Crystal record: Sb4Sn7Ge (P2)

Sb4Sn7Ge was built from PbSn2 (P2; itself made from Sn by substitution) by replacing Pb by Sb, then replacing 12.5% of the Sn by Ge in an ordered pattern.

We optimised the atoms and lattice with plane-wave PBEsol, keeping the symmetry. For comparison we relaxed it with the machine-learned potential PET-OMAD-S.

Computing times, on virtual CPUs of a shared Intel Xeon (Granite Rapids) server
Method | k-points | One run
PBEsol | 11×1×8 | 3.7 min on 2 CPUs
PET-OMAD-S | n/a | under 1 s on 1 CPU
One run is the wall time to compute the 12-atom cell from scratch, at fixed geometry with those k-points, plus any analysis of its bands, orbitals and charges, which differs between methods.

The density of states is a broadened average over interpolated bands, and can be 20% or more from the value at the Fermi level itself.

data_Sb4Sn7Ge
_symmetry_space_group_name_H-M 'P2'
_symmetry_Int_Tables_number 3
_cell_length_a 3.136
_cell_length_b 24.859
_cell_length_c 4.383
_cell_angle_alpha 90
_cell_angle_beta 110.76
_cell_angle_gamma 90
loop_
_atom_site_label
_atom_site_fract_x
_atom_site_fract_y
_atom_site_fract_z
Ge1 0 0.9193 0.5
Sn1 0 0.9925 0
Sn2 0.5 0.8455 0
Sn3 0.5 0.5 0
Sn4 0 0.2441 0.5
Sn5 0 0.3285 0
Sn6 0.5 0.078 0.5
Sn7 0.5 0.1613 0
Sb1 0.5 0.7585 0.5
Sb2 0 0.5857 0.5
Sb3 0 0.6727 0
Sb4 0.5 0.4138 0.5

At 0 K, PET-OMAD-S finds it unstable, with imaginary vibration in a supercell of 48 atoms (down to 73i cm⁻¹). In PBEsol it is unstable against its elements.

Property | PBEsol | PET-OMAD-S
Formation energy (eV/atom) | 0.028 | 0.035
Volume per atom (Å³) | 26.63 | 26.56
Density of states within 0.4 eV of E_F (states/eV per atom) | 0.48 | n/a

It has no band gap in PBEsol, and the states at the Fermi level are mainly Sn p and Sb p.